Relaxed structures: Ge6Si5C3

One point defect at a time was put into Ge6Si5C3: Si vacancy (site 5 of 5); C-on-Ge antisite (site 3 of 6). The perfect cell has 28 atoms. Its lattice was held, and the atoms relaxed.

A neutral Si vacancy (site 5 of 5) in Ge6Si5C3 (Cm), 28-atom cell, relaxed in r2SCAN:
27
Lattice="1.0389 3.5863 -5.0461 -1.0389 3.5863 5.0461 11.8421 -1.7932 4.9724" pbc="T T T"
Si 2.785 3.587 -3.571
Ge 2.069 1.798 -2.149
Si 5.573 1.8 -1.433
Ge 0.068 3.581 -0.325
Si 3.582 1.797 -0.243
Si 3.98 5.381 -0.088
Si 7.321 1.791 0.052
Ge 10.886 1.79 0.673
C 3.529 0.048 0.791
C 3.497 3.545 0.789
Si 7.153 -0.021 1.455
Si 1.701 3.586 1.476
Si 7.174 3.603 1.46
Ge 10.454 0.008 2.189
Ge 10.53 3.58 2.197
Ge 4.873 0.282 2.313
Ge 4.861 3.31 2.313
C 8.501 -0.024 2.823
C 8.536 3.607 2.828
Ge 1.226 1.789 2.95
C 11.989 -0.004 3.524
C 12.11 3.588 3.552
Ge 7.995 1.79 3.887
Ge 8.288 5.379 3.889
Ge -0.882 3.589 4.727
Si 5.617 1.787 5.033
Ge 9.675 1.796 5.686

A neutral Si vacancy (site 5 of 5) in Ge6Si5C3 (Cm), 28-atom cell, relaxed in PBEsol:
27
Lattice="1.0416 3.5722 -5.0445 -1.0416 3.5722 5.0445 11.8129 -1.7861 4.9583" pbc="T T T"
Si 2.8 3.576 -3.575
Ge 2.063 1.791 -2.135
Si 5.553 1.793 -1.45
Ge 0.071 3.567 -0.329
Si 3.577 1.79 -0.226
Si 3.984 5.36 -0.068
Si 7.298 1.783 0.043
Ge 10.867 1.782 0.654
C 3.538 0.048 0.794
C 3.502 3.532 0.792
Si 7.159 3.605 1.443
Si 1.71 3.568 1.469
Ge 10.421 0.006 2.19
Ge 10.504 3.569 2.201
Ge 4.87 0.306 2.335
Ge 4.857 3.272 2.335
C 8.479 -0.029 2.807
C 8.519 3.597 2.811
Ge 1.226 1.782 2.977
C 11.957 -0.005 3.512
C 12.086 3.574 3.539
Ge 7.945 1.783 3.846
Ge 8.26 5.356 3.868
Ge -0.872 3.575 4.722
Si 5.564 1.779 4.973
Ge 9.634 1.79 5.65
Si 6.092 3.534 6.482

A neutral C-on-Ge antisite (site 3 of 6) in Ge6Si5C3 (Cm), 28-atom cell, relaxed in r2SCAN:
28
Lattice="1.0389 3.5863 -5.0461 -1.0389 3.5863 5.0461 11.8421 -1.7932 4.9724" pbc="T T T"
Si 2.787 3.587 -3.502
Ge 2.173 1.81 -2.049
Si 3.73 1.737 -0.186
Ge 0.232 3.584 -0.223
Si 3.714 5.442 -0.196
Si 7.262 1.797 0.103
C 3.525 0.002 0.802
Ge 10.898 1.791 0.754
C 3.798 3.578 1.026
Si 7.305 0.002 1.529
Si 1.891 3.589 1.597
Si 6.889 3.584 1.576
C 4.886 3.583 2.248
Ge 10.443 3.582 2.239
Ge 4.936 -0.003 2.279
Ge 10.577 0.006 2.266
C 8.628 0.001 2.918
C 8.405 3.584 2.887
Ge 1.089 1.784 2.981
Si 4.622 2.047 3.482
Si 4.62 5.12 3.482
C 12.092 0.003 3.62
C 12.023 3.585 3.609
Ge 8.312 1.771 3.998
Ge 8.291 5.401 3.988
Ge -0.874 3.59 4.795
Si 6.231 1.788 5.155
Ge 9.9 1.796 5.818

A neutral C-on-Ge antisite (site 3 of 6) in Ge6Si5C3 (Cm), 28-atom cell, relaxed in PBEsol:
28
Lattice="1.0416 3.5722 -5.0445 -1.0416 3.5722 5.0445 11.8129 -1.7861 4.9583" pbc="T T T"
Si 2.8 3.574 -3.504
Ge 2.176 1.805 -2.039
Si 3.724 1.737 -0.167
Ge 0.251 3.571 -0.227
Si 3.703 5.413 -0.179
Si 7.234 1.795 0.089
Ge 10.878 1.785 0.735
C 3.528 0.002 0.801
C 3.817 3.562 1.021
Si 7.296 0.002 1.521
Si 1.916 3.577 1.592
Si 6.854 3.569 1.575
C 4.875 3.568 2.223
Ge 10.398 3.567 2.243
Ge 4.931 -0.005 2.278
Ge 10.551 0.007 2.27
C 8.613 0.001 2.91
C 8.371 3.57 2.875
Ge 1.078 1.778 2.986
Si 4.591 2.051 3.466
Si 4.59 5.084 3.465
C 12.067 0.004 3.606
C 11.985 3.571 3.592
Ge 8.283 1.763 3.979
Ge 8.26 5.38 3.967
Ge -0.864 3.576 4.786
Si 6.2 1.775 5.141
Ge 9.881 1.788 5.8
